GdNiPd3In (R3m)

This crystal was modelled from GdNi4Au (F-43m) by replacing Au by In, then replacing 75% of the Ni by Pd in an ordered pattern.

Method
Structure relaxed by PBEsol in our DFT code. Relaxed separately: the machine-learned potential SevenNet-0 and r2SCAN (VASP).

Computing times, on virtual CPUs of a shared AMD EPYC server
Method | k-points | One run
PBEsol (our DFT code) | 9×9×9 | 1.8 min on 1 CPU
r2SCAN (VASP) | 9×9×9 | not given
SevenNet-0 | n/a | under 1 s on 1 CPU
One run is the wall time to compute the 6-atom cell from scratch, at fixed geometry with those k-points, plus any analysis of its bands, orbitals and charges, which differs between methods.

PBEsol: Without U the 4f levels lie too near the Fermi level. r2SCAN: Without U the 4f levels lie too near the Fermi level. The density of states is a broadened average over interpolated bands, and can be 20% or more from the value at the Fermi level itself. Bulk GdNiPd3In was computed with parallel spins. At its relaxed geometry under PBEsol, the lower of two antiparallel starts ends within 15 meV per magnetic atom, so the true order is left open.

Properties
Formation energy (eV/atom): PBEsol gives −0.611, SevenNet-0 gives −0.589, r2SCAN gives −0.599
Spin moment per atom (μB): PBEsol gives 1.16, r2SCAN gives 1.15
Volume per atom (Å³): PBEsol gives 16.75, SevenNet-0 gives 17.59, r2SCAN gives 17.21
Bulk modulus (GPa): SevenNet-0 gives 126
Density of states within 0.4 eV of E_F (states/eV per atom): PBEsol gives 0.62, r2SCAN gives 0.55

It has no band gap in PBEsol, and the states at the Fermi level are mainly Pd d and Ni d. r2SCAN-L in the program VASP has no result, as it failed a test of convergence. The hybrid HISS in our DFT code has no result, as its electronic state failed the program's own checks.

Stability
At 0 K, SevenNet-0 finds no imaginary vibration in a supercell of 48 atoms.

Structure
Trigonal, R3m (No. 160, hexagonal axes), with a = 5.316 Å, c = 12.322 Å
Pd 9b (0.0015, 0.5008, 0.1242)
Ni 3a (0, 0, 0.6235)
Gd 3a (0, 0, 0.9996)
In 3a (0, 0, 0.2543)